Computed properties of BaCaCu8As4 (C2/m)

BaCaCu8As4 was built from BaCu4P2 (Cmmm) by replacing 50% of the Ba by Ca in an ordered pattern, then replacing P by As.

r2SCAN: meta-GGA DFT (VASP), gave the structure
HSE06: hybrid DFT (VASP), at the r2SCAN geometry
PBEsol: plane-wave DFT (VASP), relaxed for itself
MACE-MPA-0: machine-learned potential, relaxed for itself

Computing times, on virtual CPUs of a shared Intel Xeon server
Method | k-points | One run
r2SCAN (VASP) | 6×6×4 | not given
r2SCAN (GPAW) | 6×6×4 | 4.6 min on 8 CPUs
PBEsol (VASP) | 6×6×4 | not given
HSE06 (VASP) | 6×6×4 | not given
MACE-MPA-0 | n/a | under 1 s on 1 CPU
One run is the wall time to compute the 14-atom cell from scratch, at fixed geometry with those k-points, plus any analysis of its bands, orbitals and charges, which differs between methods. HSE06 (VASP) takes its exact exchange from every second k-point along each axis.

HSE06 tends to make a metal's bands too wide and its moments too large, so a GGA is often nearer to measurement. The density of states is a broadened average over interpolated bands, and can be 20% or more from the value at the Fermi level itself. The k-mesh alone can make changes of about 3% in the density of states, so its trend here is hardly resolved.

data_BaCaCu8As4
_symmetry_space_group_name_H-M 'C2/m'
_symmetry_Int_Tables_number 12
_cell_length_a 8.077
_cell_length_b 8.189
_cell_length_c 7.666
_cell_angle_alpha 90
_cell_angle_beta 105.28
_cell_angle_gamma 90
loop_
_atom_site_label
_atom_site_fract_x
_atom_site_fract_y
_atom_site_fract_z
As1 0.3057 0.2486 0.224
Cu1 0.1465 0 0.6122
Cu2 0.3437 0 0.3976
Cu3 0.1003 0.2459 0.4015
Ca1 0 0 0
Ba1 0 0.5 0

Property | Method and value
Formation energy (eV/atom) | r2SCAN gives −0.388, PBEsol gives −0.336, MACE-MPA-0 gives −0.323
Volume per atom (Å³) | r2SCAN gives 17.47, PBEsol gives 16.83, MACE-MPA-0 gives 18.12
Bulk modulus (GPa) | MACE-MPA-0 gives 52
Density of states within 0.4 eV of E_F (states/eV per atom) | r2SCAN gives 0.35, HSE06 gives 0.27, PBEsol gives 0.35

It has no band gap in r2SCAN, and the states at the Fermi level are mainly Cu d and As p. It has none in HSE06 either.

At 0 K, MACE-MPA-0 finds it unstable, with imaginary vibration in a supercell of 56 atoms (down to 33i cm⁻¹).